Relaxed structures: Co2HfSi2

In Co2HfSi2, one Co atom in 10 was replaced by Mg, Ag or Sb. All runs used one cell of 25 atoms, in which the atoms and the lattice relaxed.

Mg substituting for Co in Co2HfSi2 (I4/mmm), 1 in 10, relaxed in r2SCAN:
{"group": "I-4", "cell": {"a": 8.336, "c": 9.665}, "sites": [["Co", "2c", 0, 0.5, 0.25], ["Co", "8g", 0.0981, 0.7986, 0.7454], ["Co", "8g", 0.1018, 0.7995, 0.254], ["Hf", "2a", 0, 0, 0], ["Hf", "8g", 0.0979, 0.301, 0.4936], ["Mg", "2d", 0, 0.5, 0.75], ["Si", "4e", 0, 0, 0.3781], ["Si", "8g", 0.0995, 0.2953, 0.1269], ["Si", "8g", 0.1048, 0.2863, 0.8875]]}

Mg substituting for Co in Co2HfSi2 (I4/mmm), 1 in 10, relaxed in PBEsol:
{"group": "I-4", "cell": {"a": 8.311, "c": 9.648}, "sites": [["Co", "2c", 0, 0.5, 0.25], ["Co", "8g", 0.0979, 0.7982, 0.7453], ["Co", "8g", 0.1018, 0.7996, 0.2543], ["Hf", "2a", 0, 0, 0], ["Hf", "8g", 0.0981, 0.3007, 0.4935], ["Mg", "2d", 0, 0.5, 0.75], ["Si", "4e", 0, 0, 0.3785], ["Si", "8g", 0.0992, 0.2952, 0.1268], ["Si", "8g", 0.1048, 0.286, 0.8879]]}

Mg substituting for Co in Co2HfSi2 (I4/mmm), 1 in 10, relaxed in r2SCAN+rVV10:
{"group": "I-4", "cell": {"a": 8.316, "c": 9.645}, "sites": [["Co", "2c", 0, 0.5, 0.25], ["Co", "8g", 0.0981, 0.7985, 0.7455], ["Co", "8g", 0.1018, 0.7995, 0.254], ["Hf", "2a", 0, 0, 0], ["Hf", "8g", 0.0979, 0.3009, 0.4938], ["Mg", "2d", 0, 0.5, 0.75], ["Si", "4e", 0, 0, 0.3782], ["Si", "8g", 0.0994, 0.2954, 0.1268], ["Si", "8g", 0.1047, 0.2864, 0.8875]]}

Mg substituting for Co in Co2HfSi2 (I4/mmm), 1 in 10, relaxed in HSE06:
{"group": "I-4", "cell": {"a": 8.329, "c": 9.61}, "sites": [["Co", "2c", 0, 0.5, 0.25], ["Co", "8g", 0.0987, 0.7988, 0.7453], ["Co", "8g", 0.1022, 0.7993, 0.2543], ["Hf", "2a", 0, 0, 0], ["Hf", "8g", 0.0982, 0.3008, 0.4936], ["Mg", "2d", 0, 0.5, 0.75], ["Si", "4e", 0, 0, 0.3763], ["Si", "8g", 0.0991, 0.2951, 0.1282], ["Si", "8g", 0.1046, 0.2858, 0.8866]]}

Ag substituting for Co in Co2HfSi2 (I4/mmm), 1 in 10, relaxed in r2SCAN:
{"group": "I-4", "cell": {"a": 8.321, "c": 9.684}, "sites": [["Ag", "2d", 0, 0.5, 0.75], ["Co", "2c", 0, 0.5, 0.25], ["Co", "8g", 0.099, 0.7995, 0.2527], ["Co", "8g", 0.1002, 0.8009, 0.7476], ["Hf", "2a", 0, 0, 0], ["Hf", "8g", 0.0989, 0.2989, 0.4947], ["Si", "4e", 0, 0, 0.379], ["Si", "8g", 0.1, 0.2988, 0.124], ["Si", "8g", 0.1056, 0.2858, 0.8861]]}

Ag substituting for Co in Co2HfSi2 (I4/mmm), 1 in 10, relaxed in PBEsol:
{"group": "I-4", "cell": {"a": 8.303, "c": 9.65}, "sites": [["Ag", "2d", 0, 0.5, 0.75], ["Co", "2c", 0, 0.5, 0.25], ["Co", "8g", 0.099, 0.7994, 0.253], ["Co", "8g", 0.0999, 0.8006, 0.7475], ["Hf", "2a", 0, 0, 0], ["Hf", "8g", 0.0989, 0.299, 0.495], ["Si", "4e", 0, 0, 0.3791], ["Si", "8g", 0.0998, 0.2987, 0.124], ["Si", "8g", 0.1056, 0.2858, 0.8859]]}

Ag substituting for Co in Co2HfSi2 (I4/mmm), 1 in 10, relaxed in r2SCAN+rVV10:
{"group": "I-4", "cell": {"a": 8.3, "c": 9.666}, "sites": [["Ag", "2d", 0, 0.5, 0.75], ["Co", "2c", 0, 0.5, 0.25], ["Co", "8g", 0.099, 0.7995, 0.2528], ["Co", "8g", 0.1001, 0.8007, 0.7476], ["Hf", "2a", 0, 0, 0], ["Hf", "8g", 0.0988, 0.299, 0.4949], ["Si", "4e", 0, 0, 0.3791], ["Si", "8g", 0.1, 0.2988, 0.1239], ["Si", "8g", 0.1056, 0.2858, 0.8862]]}

Ag substituting for Co in Co2HfSi2 (I4/mmm), 1 in 10, relaxed in HSE06:
{"group": "I-4", "cell": {"a": 8.303, "c": 9.656}, "sites": [["Ag", "2d", 0, 0.5, 0.75], ["Co", "2c", 0, 0.5, 0.25], ["Co", "8g", 0.0988, 0.7998, 0.2526], ["Co", "8g", 0.1007, 0.8008, 0.7475], ["Hf", "2a", 0, 0, 0], ["Hf", "8g", 0.0988, 0.2988, 0.495], ["Si", "4e", 0, 0, 0.3778], ["Si", "8g", 0.1, 0.2992, 0.1252], ["Si", "8g", 0.1055, 0.2851, 0.8857]]}

Sb substituting for Co in Co2HfSi2 (I4/mmm), 1 in 10, relaxed in r2SCAN:
{"group": "I-4", "cell": {"a": 8.324, "c": 9.807}, "sites": [["Co", "2c", 0, 0.5, 0.25], ["Co", "8g", 0.0966, 0.7948, 0.7461], ["Co", "8g", 0.0997, 0.7999, 0.2547], ["Hf", "2a", 0, 0, 0], ["Hf", "8g", 0.0942, 0.3017, 0.4916], ["Sb", "2d", 0, 0.5, 0.75], ["Si", "4e", 0, 0, 0.3796], ["Si", "8g", 0.1001, 0.2958, 0.1281], ["Si", "8g", 0.1112, 0.2762, 0.8935]]}

Sb substituting for Co in Co2HfSi2 (I4/mmm), 1 in 10, relaxed in PBEsol:
{"group": "I-4", "cell": {"a": 8.309, "c": 9.771}, "sites": [["Co", "2c", 0, 0.5, 0.25], ["Co", "8g", 0.0963, 0.7947, 0.7461], ["Co", "8g", 0.0998, 0.7996, 0.2556], ["Hf", "2a", 0, 0, 0], ["Hf", "8g", 0.0943, 0.3014, 0.492], ["Sb", "2d", 0, 0.5, 0.75], ["Si", "4e", 0, 0, 0.3797], ["Si", "8g", 0.0994, 0.2955, 0.128], ["Si", "8g", 0.1117, 0.2755, 0.8933]]}

Sb substituting for Co in Co2HfSi2 (I4/mmm), 1 in 10, relaxed in r2SCAN+rVV10:
{"group": "I-4", "cell": {"a": 8.303, "c": 9.788}, "sites": [["Co", "2c", 0, 0.5, 0.25], ["Co", "8g", 0.0966, 0.7948, 0.7462], ["Co", "8g", 0.0998, 0.7999, 0.2548], ["Hf", "2a", 0, 0, 0], ["Hf", "8g", 0.0943, 0.3017, 0.4919], ["Sb", "2d", 0, 0.5, 0.75], ["Si", "4e", 0, 0, 0.3798], ["Si", "8g", 0.1, 0.2958, 0.128], ["Si", "8g", 0.1112, 0.2762, 0.8935]]}

Sb substituting for Co in Co2HfSi2 (I4/mmm), 1 in 10, relaxed in HSE06:
{"group": "I-4", "cell": {"a": 8.293, "c": 9.794}, "sites": [["Co", "2c", 0, 0.5, 0.25], ["Co", "8g", 0.0972, 0.7946, 0.746], ["Co", "8g", 0.1, 0.8004, 0.2543], ["Hf", "2a", 0, 0, 0], ["Hf", "8g", 0.0942, 0.3026, 0.4915], ["Sb", "2d", 0, 0.5, 0.75], ["Si", "4e", 0, 0, 0.3786], ["Si", "8g", 0.1003, 0.296, 0.1292], ["Si", "8g", 0.1111, 0.276, 0.8936]]}
